Crystal record: SrPtO3 (P6322)

SrPtO3 was built from CaPdO3 (P6322) by replacing Ca by Sr, then replacing Pd by Pt.

Structure relaxed by r2SCAN in our DFT code. Also run on that structure: the hybrid HSE06 (Quantum ESPRESSO). Relaxed separately: PBEsol (our DFT code).

Computing times, on virtual CPUs of a shared AMD EPYC server
Method | k-points | One run
r2SCAN (our DFT code) | 5×5×5 | 30 s on 1 CPU
PBEsol (our DFT code) | 5×5×5 | 18 s on 1 CPU
r2SCAN+D3(BJ) (our DFT code) | 5×5×5 | 17 s on 1 CPU
rMS-RPBEl (VASP) | 5×5×5 | not given
HSE06 (Quantum ESPRESSO) | 3×3×3 | not given
DD-RSH-CAM (our DFT code) | 3×3×3 | 53 s on 1 CPU
HSE06+BSE (VASP) | 5×5×5 | not given
One run is the wall time to compute the 10-atom cell from scratch, at fixed geometry with those k-points, plus any analysis of its bands, orbitals and charges, which differs between methods. One run of DD-RSH-CAM (our DFT code) leaves out the run for its permittivity. The time of a method with +BSE in its name includes its semilocal bands and screening, but not the run whose gap it borrows.

The HSE06 k-mesh misses a band edge, which was reached by a step of 0.12 eV along the r2SCAN bands. Spin-orbit coupling is left out of the properties listed below, though the crystal holds Pt.

data_SrPtO3
_symmetry_space_group_name_H-M 'P6322'
_symmetry_Int_Tables_number 182
_cell_length_a 5.652
_cell_length_b 5.652
_cell_length_c 5.577
_cell_angle_alpha 90
_cell_angle_beta 90
_cell_angle_gamma 120
loop_
_atom_site_label
_atom_site_fract_x
_atom_site_fract_y
_atom_site_fract_z
O1 0 0.2621 0
Sr1 0.6667 0.3333 0.25
Pt1 0 0 0.25

Sr has 6 O at 2.53 Å; Pt has 6 O at 2.03 Å.

Band gap (eV): r2SCAN gives 2.40, HSE06 gives 3.72, PBEsol gives 1.99
Formation energy (eV/atom): r2SCAN gives −1.710, PBEsol gives −1.611
Volume per atom (Å³): r2SCAN gives 15.43, PBEsol gives 15.17
Mean static permittivity: r2SCAN gives 9.2, PBEsol gives 9.5
Bulk modulus (GPa): PBEsol gives 98
Harmonic-mean hole mass (m_e): r2SCAN gives 2.21, PBEsol gives 2.11

In r2SCAN the gap is indirect; the valence edge is mainly O p and Pt d; the conduction edge is mainly Pt d and O p. The hybrid DD-RSH-CAM in our DFT code disagrees on the band gap, giving 5.44 eV. Excitons were added by the Bethe-Salpeter equation (HSE06+BSE, in VASP), on r2SCAN bands moved rigidly to the gap of HSE06. In tests, such excitons' binding energies lay 10 to 90% above those of published calculations. The ions are held still. In a polar crystal their screening weakens the real binding, at times severalfold if it is well under 1 eV. HSE06's gap is often 1 to 3 eV too narrow in a wide-gap crystal, and about 1 eV in a thin film, which puts the excitons too low by as much, and an index up to 15% too high. In HSE06+BSE, the lowest direct exciton's binding energy is 1.77 eV and the lowest bright exciton's energy is 3.26 eV. The binding energy counts from the smallest direct gap, and that exciton is dark or weak.

At 0 K, r2SCAN finds no imaginary vibration at the zone centre.